Relaxed structures: Pb3SnSe4

Biaxial strain was applied to Pb3SnSe4 in the (0001) plane. Positive strain is tensile. Indices refer to the conventional cell of the ordered crystal (R-3m). On the cubic axes of the simpler crystal in which Sn and Pb aren't told apart, (0001) is of the type {111}. The atoms and the rest of the lattice relaxed, so that the only stress is the imposed one.

Pb3SnSe4 (R-3m), relaxed in r2SCAN (our DFT code):
{"group": "R-3m", "cell": {"a": 4.34, "c": 42.554}, "sites": [["Pb", "3a", 0, 0, 0], ["Pb", "6c", 0, 0, 0.2489], ["Se", "6c", 0, 0, 0.1268], ["Se", "6c", 0, 0, 0.3756], ["Sn", "3b", 0, 0, 0.5]]}

Pb3SnSe4 (R-3m), relaxed in BEEF-vdW (VASP):
{"group": "R-3m", "cell": {"a": 4.414, "c": 43.25}, "sites": [["Pb", "3a", 0, 0, 0], ["Pb", "6c", 0, 0, 0.2491], ["Se", "6c", 0, 0, 0.1266], ["Se", "6c", 0, 0, 0.3755], ["Sn", "3b", 0, 0, 0.5]]}

Pb3SnSe4 (R-3m), relaxed in HISS (our DFT code):
{"group": "R-3m", "cell": {"a": 4.324, "c": 42.402}, "sites": [["Pb", "3a", 0, 0, 0], ["Pb", "6c", 0, 0, 0.249], ["Se", "6c", 0, 0, 0.1267], ["Se", "6c", 0, 0, 0.3755], ["Sn", "3b", 0, 0, 0.5]]}

Pb3SnSe4 (R-3m), -1% biaxial strain in the (0001) plane, relaxed in r2SCAN (our DFT code):
{"group": "R-3m", "cell": {"a": 4.297, "c": 42.988}, "sites": [["Pb", "3a", 0, 0, 0], ["Pb", "6c", 0, 0, 0.2489], ["Se", "6c", 0, 0, 0.1269], ["Se", "6c", 0, 0, 0.3756], ["Sn", "3b", 0, 0, 0.5]]}

Pb3SnSe4 (R-3m), -1% biaxial strain in the (0001) plane, relaxed in PBEsol (our DFT code):
{"group": "R-3m", "cell": {"a": 4.243, "c": 42.481}, "sites": [["Pb", "3a", 0, 0, 0], ["Pb", "6c", 0, 0, 0.2489], ["Se", "6c", 0, 0, 0.1269], ["Se", "6c", 0, 0, 0.3756], ["Sn", "3b", 0, 0, 0.5]]}

Pb3SnSe4 (R-3m), -1% biaxial strain in the (0001) plane, relaxed in HSE06 (our DFT code):
{"group": "R-3m", "cell": {"a": 4.293, "c": 42.943}, "sites": [["Pb", "3a", 0, 0, 0], ["Pb", "6c", 0, 0, 0.249], ["Se", "6c", 0, 0, 0.1268], ["Se", "6c", 0, 0, 0.3755], ["Sn", "3b", 0, 0, 0.5]]}

Pb3SnSe4 (R-3m), -1% biaxial strain in the (0001) plane, relaxed in HISS (our DFT code):
{"group": "R-3m", "cell": {"a": 4.281, "c": 42.821}, "sites": [["Pb", "3a", 0, 0, 0], ["Pb", "6c", 0, 0, 0.249], ["Se", "6c", 0, 0, 0.1267], ["Se", "6c", 0, 0, 0.3755], ["Sn", "3b", 0, 0, 0.5]]}

Pb3SnSe4 (R-3m), -1% biaxial strain in the (0001) plane, relaxed in LDA (CP2K):
{"group": "R-3m", "cell": {"a": 4.182, "c": 41.866}, "sites": [["Pb", "3a", 0, 0, 0], ["Pb", "6c", 0, 0, 0.2493], ["Se", "6c", 0, 0, 0.1265], ["Se", "6c", 0, 0, 0.3754], ["Sn", "3b", 0, 0, 0.5]]}

Pb3SnSe4 (R-3m), -2% biaxial strain in the (0001) plane, relaxed in r2SCAN (our DFT code):
{"group": "R-3m", "cell": {"a": 4.253, "c": 43.421}, "sites": [["Pb", "3a", 0, 0, 0], ["Pb", "6c", 0, 0, 0.2489], ["Se", "6c", 0, 0, 0.1269], ["Se", "6c", 0, 0, 0.3756], ["Sn", "3b", 0, 0, 0.5]]}

Pb3SnSe4 (R-3m), -2% biaxial strain in the (0001) plane, relaxed in PBEsol (our DFT code):
{"group": "R-3m", "cell": {"a": 4.2, "c": 42.93}, "sites": [["Pb", "3a", 0, 0, 0], ["Pb", "6c", 0, 0, 0.2489], ["Se", "6c", 0, 0, 0.127], ["Se", "6c", 0, 0, 0.3756], ["Sn", "3b", 0, 0, 0.5]]}

Pb3SnSe4 (R-3m), -2% biaxial strain in the (0001) plane, relaxed in HSE06 (our DFT code):
{"group": "R-3m", "cell": {"a": 4.249, "c": 43.342}, "sites": [["Pb", "3a", 0, 0, 0], ["Pb", "6c", 0, 0, 0.249], ["Se", "6c", 0, 0, 0.1268], ["Se", "6c", 0, 0, 0.3755], ["Sn", "3b", 0, 0, 0.5]]}

Pb3SnSe4 (R-3m), -2% biaxial strain in the (0001) plane, relaxed in HISS (our DFT code):
{"group": "R-3m", "cell": {"a": 4.238, "c": 43.2}, "sites": [["Pb", "3a", 0, 0, 0], ["Pb", "6c", 0, 0, 0.249], ["Se", "6c", 0, 0, 0.1268], ["Se", "6c", 0, 0, 0.3755], ["Sn", "3b", 0, 0, 0.5]]}

Pb3SnSe4 (R-3m), -2% biaxial strain in the (0001) plane, relaxed in LDA (CP2K):
{"group": "R-3m", "cell": {"a": 4.14, "c": 42.295}, "sites": [["Pb", "3a", 0, 0, 0], ["Pb", "6c", 0, 0, 0.2492], ["Se", "6c", 0, 0, 0.1265], ["Se", "6c", 0, 0, 0.3754], ["Sn", "3b", 0, 0, 0.5]]}

Pb3SnSe4 (R-3m), -3% biaxial strain in the (0001) plane, relaxed in r2SCAN (our DFT code):
{"group": "R-3m", "cell": {"a": 4.21, "c": 43.853}, "sites": [["Pb", "3a", 0, 0, 0], ["Pb", "6c", 0, 0, 0.2489], ["Se", "6c", 0, 0, 0.1269], ["Se", "6c", 0, 0, 0.3756], ["Sn", "3b", 0, 0, 0.5]]}

Pb3SnSe4 (R-3m), -3% biaxial strain in the (0001) plane, relaxed in PBEsol (our DFT code):
{"group": "R-3m", "cell": {"a": 4.157, "c": 43.401}, "sites": [["Pb", "3a", 0, 0, 0], ["Pb", "6c", 0, 0, 0.2489], ["Se", "6c", 0, 0, 0.127], ["Se", "6c", 0, 0, 0.3756], ["Sn", "3b", 0, 0, 0.5]]}

Pb3SnSe4 (R-3m), -3% biaxial strain in the (0001) plane, relaxed in BEEF-vdW (VASP):
{"group": "R-3m", "cell": {"a": 4.281, "c": 44.52}, "sites": [["Pb", "3a", 0, 0, 0], ["Pb", "6c", 0, 0, 0.2491], ["Se", "6c", 0, 0, 0.1267], ["Se", "6c", 0, 0, 0.3755], ["Sn", "3b", 0, 0, 0.5]]}

Pb3SnSe4 (R-3m), -3% biaxial strain in the (0001) plane, relaxed in HSE06 (our DFT code):
{"group": "R-3m", "cell": {"a": 4.206, "c": 43.794}, "sites": [["Pb", "3a", 0, 0, 0], ["Pb", "6c", 0, 0, 0.249], ["Se", "6c", 0, 0, 0.1269], ["Se", "6c", 0, 0, 0.3755], ["Sn", "3b", 0, 0, 0.5]]}

Pb3SnSe4 (R-3m), -3% biaxial strain in the (0001) plane, relaxed in HISS (our DFT code):
{"group": "R-3m", "cell": {"a": 4.194, "c": 43.662}, "sites": [["Pb", "3a", 0, 0, 0], ["Pb", "6c", 0, 0, 0.249], ["Se", "6c", 0, 0, 0.1268], ["Se", "6c", 0, 0, 0.3755], ["Sn", "3b", 0, 0, 0.5]]}

Pb3SnSe4 (R-3m), -3% biaxial strain in the (0001) plane, relaxed in LDA (CP2K):
{"group": "R-3m", "cell": {"a": 4.098, "c": 42.768}, "sites": [["Pb", "3a", 0, 0, 0], ["Pb", "6c", 0, 0, 0.2492], ["Se", "6c", 0, 0, 0.1266], ["Se", "6c", 0, 0, 0.3754], ["Sn", "3b", 0, 0, 0.5]]}

Pb3SnSe4 (R-3m), -3% biaxial strain in the (0001) plane, other dimensions held, relaxed in r2SCAN (our DFT code):
{"group": "R-3m", "cell": {"a": 4.21, "c": 42.556}, "sites": [["Pb", "3a", 0, 0, 0], ["Pb", "6c", 0, 0, 0.2489], ["Se", "6c", 0, 0, 0.127], ["Se", "6c", 0, 0, 0.3756], ["Sn", "3b", 0, 0, 0.5]]}

Pb3SnSe4 (R-3m), -3% biaxial strain in the (0001) plane, other dimensions held, relaxed in PBEsol (our DFT code):
{"group": "R-3m", "cell": {"a": 4.157, "c": 42.03}, "sites": [["Pb", "3a", 0, 0, 0], ["Pb", "6c", 0, 0, 0.2488], ["Se", "6c", 0, 0, 0.1271], ["Se", "6c", 0, 0, 0.3756], ["Sn", "3b", 0, 0, 0.5]]}

Pb3SnSe4 (R-3m), -3% biaxial strain in the (0001) plane, other dimensions held, relaxed in HSE06 (our DFT code):
{"group": "R-3m", "cell": {"a": 4.206, "c": 42.524}, "sites": [["Pb", "3a", 0, 0, 0], ["Pb", "6c", 0, 0, 0.2489], ["Se", "6c", 0, 0, 0.1269], ["Se", "6c", 0, 0, 0.3756], ["Sn", "3b", 0, 0, 0.5]]}

Pb3SnSe4 (R-3m), -3% biaxial strain in the (0001) plane, other dimensions held, relaxed in HISS (our DFT code):
{"group": "R-3m", "cell": {"a": 4.194, "c": 42.405}, "sites": [["Pb", "3a", 0, 0, 0], ["Pb", "6c", 0, 0, 0.249], ["Se", "6c", 0, 0, 0.1269], ["Se", "6c", 0, 0, 0.3755], ["Sn", "3b", 0, 0, 0.5]]}

Pb3SnSe4 (R-3m), -3% biaxial strain in the (0001) plane, other dimensions held, relaxed in LDA (CP2K):
{"group": "R-3m", "cell": {"a": 4.098, "c": 41.442}, "sites": [["Pb", "3a", 0, 0, 0], ["Pb", "6c", 0, 0, 0.2492], ["Se", "6c", 0, 0, 0.1266], ["Se", "6c", 0, 0, 0.3755], ["Sn", "3b", 0, 0, 0.5]]}
